Computed properties of Nb4W2AgCu (R-3m)

Nb4W2AgCu was derived from Nb4W2RuCu (R-3m; itself made from Nb2WRu by substitution) by replacing Ru by Ag.

Method
The DFT code relaxed the cell in r2SCAN, with the DFT code's soft PAW datasets, plane waves to 500 eV, Gaussian smearing of 0.1 eV. A copy was also relaxed with the hybrid HSE06, PBEsol and the machine-learned potential SevenNet-0.

Computing times, on virtual CPUs of a shared AMD EPYC server
Method | k-points | One run
r2SCAN | 11×11×11 | 2.6 min on 1 CPU
PBEsol | 11×11×11 | 2.4 min on 1 CPU
r2SCAN (second run) | 11×11×11 | 1.7 min on 1 CPU
HISS | 9×9×9 | 82 s on 16 CPUs
HSE06 | 9×9×9 | 67 s on 16 CPUs
SevenNet-0 | n/a | under 1 s on 1 CPU
One run is the wall time to compute the 8-atom cell from scratch, at fixed geometry with those k-points, plus any analysis of its bands, orbitals and charges, which differs between methods.

HSE06 tends to make a metal's bands too wide and its moments too large, so a GGA is often nearer to measurement. The density of states is a broadened average over interpolated bands, and can be 20% or more from the value at the Fermi level itself.

Properties
Property | r2SCAN | HSE06 | PBEsol | SevenNet-0
Formation energy (eV/atom) | 0.237 | 0.264 | 0.224 | 0.185
Volume per atom (Å³) | 16.76 | 16.69 | 16.39 | 16.87
Bulk modulus (GPa) | 200 | n/a | 207 | n/a
Density of states at E_F (states/eV per atom) | 0.84 | 0.64 | 0.90 | n/a
Shear modulus (GPa) | 46 | n/a | 43 | n/a
Debye temperature from elasticity (K) | 266 | n/a | 257 | n/a
Highest phonon at Γ (cm⁻¹) | n/a | n/a | 211 | 200

It has no band gap in r2SCAN. It has none in HISS or HSE06 either.

Stability
At 0 K, PBEsol finds no imaginary vibration at the zone centre, though SevenNet-0 finds a vibration that is very soft or unstable. In r2SCAN it is unstable against its elements.

Structure
Trigonal, R-3m (No. 166, hexagonal axes), with a = 4.557 Å, c = 22.367 Å
Cu 3b (0, 0, 1/2)
Nb 6c (0, 0, 0.1271), 6c (0, 0, 0.3781)
Ag 3a (0, 0, 0)
W 6c (0, 0, 0.2501)